Relaxed structures: Al4Te2SeS

In a sheet of Al4Te2SeS, a fraction x of the Al atoms was replaced by Ga. Every composition used one cell of 8 atoms with 4 of these sites, and the atoms and the in-plane lattice relaxed.

A sheet of Al3GaTe2SeS, relaxed in PBEsol (VASP):
8
Lattice="-6.6715 0 0 0 -3.8511 0 0 0 18.0445" pbc="T T F"
Se -6.669 0 6.517
S -3.325 -1.926 6.622
Al -4.382 0 7.53
Ga -1.137 -1.926 7.671
Al -4.389 0 10.099
Al -1.149 -1.926 10.162
Te -6.641 0 11.468
Te -3.347 -1.926 11.562

A sheet of Al2Ga2Te2SeS, relaxed in PBEsol (VASP):
8
Lattice="-6.6851 0 0 0 -3.8526 0 0 0 18.0078" pbc="T T F"
Se -6.682 0 6.506
S -3.336 -1.926 6.661
Al -4.414 0 7.518
Ga -1.115 -1.926 7.692
Ga -4.41 0 10.005
Al -1.138 -1.926 10.179
Te -3.378 -1.926 11.477
Te -6.629 0 11.451

A sheet of AlGa3Te2SeS, relaxed in PBEsol (VASP):
8
Lattice="-6.677 0 0 0 -3.8628 0 0 0 17.9712" pbc="T T F"
Se -6.659 0 6.504
S -3.33 -1.931 6.667
Al -1.159 -1.931 7.533
Ga -4.395 0 7.68
Ga -1.092 -1.931 10.004
Ga -4.441 0 10.115
Te -3.3 -1.931 11.432
Te -0.01 0 11.413
